Crystal record: Na2SrOsO6 (Fm-3m)

Na2SrOsO6 was modelled from K2SrOsO6 (Fm-3m) by replacing K by Na.

How was it computed?
VASP relaxed the cell in PBEsol, with PBE PAW potentials (O, Na_pv, Sr_sv, Os), a 520 eV cutoff, Gaussian smearing of 0.02 eV. A copy was also relaxed with the hybrid HSE06 (VASP) and the machine-learned potential MACE-MPA-0.

Computing times, on virtual CPUs of a shared Intel Xeon server
Method | k-points | One run
PBEsol (VASP) | 6×6×6 | 66 s on 1 CPU
r2SCAN (VASP) | 6×6×6 | 3.5 min on 1 CPU
DD-RSH-CAM (VASP) | 3×3×3 | 16 min on 1 CPU
HSE06 (VASP) | 3×3×3 | 2.3 min on 16 CPUs
MACE-MPA-0 | n/a | under 1 s on 1 CPU
One run is the wall time to compute the 10-atom cell from scratch, at fixed geometry with those k-points, plus any analysis of its bands, orbitals and charges, which differs between methods. One run of DD-RSH-CAM (VASP) leaves out the run for its permittivity. Semilocal runs correct the energies, forces and stresses of HSE06 (VASP) for a coarse k-mesh, and a single run's time leaves them out.

A machine-learned potential finds that this structure, once disturbed, distorts and gains at least 85 meV per atom. Spin-orbit coupling is left out of the properties listed below, though the crystal holds Os. The HSE06 k-mesh is coarse, which can put its gap about 0.05 eV off.

What does the calculation predict?
Property | Method and value
Band gap (eV) | PBEsol gives 0.81, HSE06 gives 1.94
Formation energy (eV/atom) | PBEsol gives −1.566, HSE06 gives −1.392, MACE-MPA-0 gives −1.693
Volume per atom (Å³) | PBEsol gives 15.27, HSE06 gives 15.30, MACE-MPA-0 gives 15.85
Harmonic-mean electron mass (m_e) | PBEsol gives 0.716, HSE06 gives 0.779

In PBEsol the gap is nearly direct; the valence edge is mainly O p; the conduction edge is mainly Os d and O p. The hybrid DD-RSH-CAM in the program VASP disagrees on the band gap, giving 2.59 eV.

What is known of its stability?
At 0 K, PBEsol finds it unstable, with imaginary vibration at the zone centre (down to 143i cm⁻¹).

Where are the atoms?
The crystal is cubic (Fm-3m). Its primitive cell in extended XYZ format, in Å:
10
Lattice="0 4.242 4.242 4.242 0 4.242 4.242 4.242 0" pbc="T T T"
O 2.388 4.242 4.242
O 6.096 4.242 4.242
O 4.242 2.388 4.242
O 4.242 6.096 4.242
O 4.242 4.242 2.388
O 4.242 4.242 6.096
Na 2.121 2.121 2.121
Na 6.363 6.363 6.363
Sr 0 0 0
Os 4.242 4.242 4.242